InAlPBi (P3m1)

InAlPBi was derived from InAlPSb (P3m1; itself made from InP by substitution) by replacing Sb by Bi.

Method
VASP relaxed the cell in PBE, with PBE PAW potentials (Al, P, In_d, Bi_d), a 450 eV cutoff, Gaussian smearing of 0.1 eV. A copy was also relaxed with the machine-learned potential MACE-MPA-0.

Computing times, on virtual CPUs of a shared server
Method | k-points | One run
PBE (VASP) | 11×11×6 | not given
rSCAN (GPAW) | 11×11×6 | 4.4 min on 4 CPUs
MACE-MPA-0 | n/a | under 1 s on 1 CPU
One run is the wall time to compute the 4-atom cell from scratch, at fixed geometry with those k-points, plus any analysis of its bands, orbitals and charges, which differs between methods.

A machine-learned potential finds that this structure, once disturbed, distorts and gains at least 85 meV per atom. The density of states is a broadened average over interpolated bands, and can be 20% or more from the value at the Fermi level itself. The formation energy's elemental references include orthorhombic P. The Fermi velocity is from interpolated bands, which at times puts it 10 to 20% too low.

Structure
{"space_group": "P3m1 (No. 156)", "abc_angstrom": [4.288, 4.288, 7.34], "angles": [90, 90, 120], "sites": [["Al", "1b", 0.3333, 0.6667, 0.4691], ["P", "1a", 0, 0, 0.3916], ["In", "1a", 0, 0, 0.0392], ["Bi", "1b", 0.3333, 0.6667, 0.85]]}

Properties
Property | Method and value
Formation energy (eV/atom) | PBE gives −0.022, MACE-MPA-0 gives −0.054
Volume per atom (Å³) | PBE gives 29.22, MACE-MPA-0 gives 28.32
Density of states at E_F (states/eV per atom) | PBE gives 0.25
Mean Fermi velocity (10⁵ m/s) | PBE gives 3.4

It has no band gap in PBE.

Stability
At 0 K, MACE-MPA-0 finds almost no stiffness against one strain.